Relaxed structures: Rb2PbO3

Biaxial strain was applied to Rb2PbO3 in the (001) plane. Positive strain is tensile. The atoms and the rest of the lattice relaxed, so that the only stress is the imposed one.

Rb2PbO3 (Cmc21), relaxed in PBE (Quantum ESPRESSO):
{"group": "Cmc2_1", "cell": {"a": 11.156, "b": 7.466, "c": 6.143}, "sites": [["O", "4a", 0, 0.3602, 0.1604], ["O", "8b", 0.1284, 0.025, 0.4997], ["Pb", "4a", 0, 0.0925, 0.2383], ["Rb", "8b", 0.162, 0.3587, 0.771]]}

Rb2PbO3 (Cmc21), -1% biaxial strain in the (001) plane, relaxed in PBE (Quantum ESPRESSO):
{"group": "Cmc2_1", "cell": {"a": 11.044, "b": 7.392, "c": 6.167}, "sites": [["O", "4a", 0, 0.3621, 0.8401], ["O", "8b", 0.1293, 0.0247, 0.5002], ["Pb", "4a", 0, 0.0927, 0.7611], ["Rb", "8b", 0.1623, 0.3583, 0.2292]]}

Rb2PbO3 (Cmc21), -2% biaxial strain in the (001) plane, relaxed in PBE (Quantum ESPRESSO):
{"group": "Cmc2_1", "cell": {"a": 10.933, "b": 7.317, "c": 6.192}, "sites": [["O", "4a", 0, 0.3639, 0.1589], ["O", "8b", 0.1302, 0.0244, 0.5], ["Pb", "4a", 0, 0.0927, 0.2395], ["Rb", "8b", 0.1626, 0.3578, 0.7707]]}

Rb2PbO3 (Cmc21), -3% biaxial strain in the (001) plane, relaxed in PBE (Quantum ESPRESSO):
{"group": "Cmc2_1", "cell": {"a": 10.821, "b": 7.242, "c": 6.219}, "sites": [["O", "4a", 0, 0.3656, 0.1575], ["O", "8b", 0.1311, 0.0244, 0.5004], ["Pb", "4a", 0, 0.0928, 0.2401], ["Rb", "8b", 0.163, 0.3572, 0.7708]]}

Rb2PbO3 (Cmc21), -3% biaxial strain in the (001) plane, other dimensions held, relaxed in PBE (Quantum ESPRESSO):
{"group": "Cmc2_1", "cell": {"a": 10.821, "b": 7.242, "c": 6.143}, "sites": [["O", "4a", 0, 0.3667, 0.1573], ["O", "8b", 0.1314, 0.0244, 0.5015], ["Pb", "4a", 0, 0.0942, 0.2409], ["Rb", "8b", 0.1629, 0.3567, 0.7694]]}
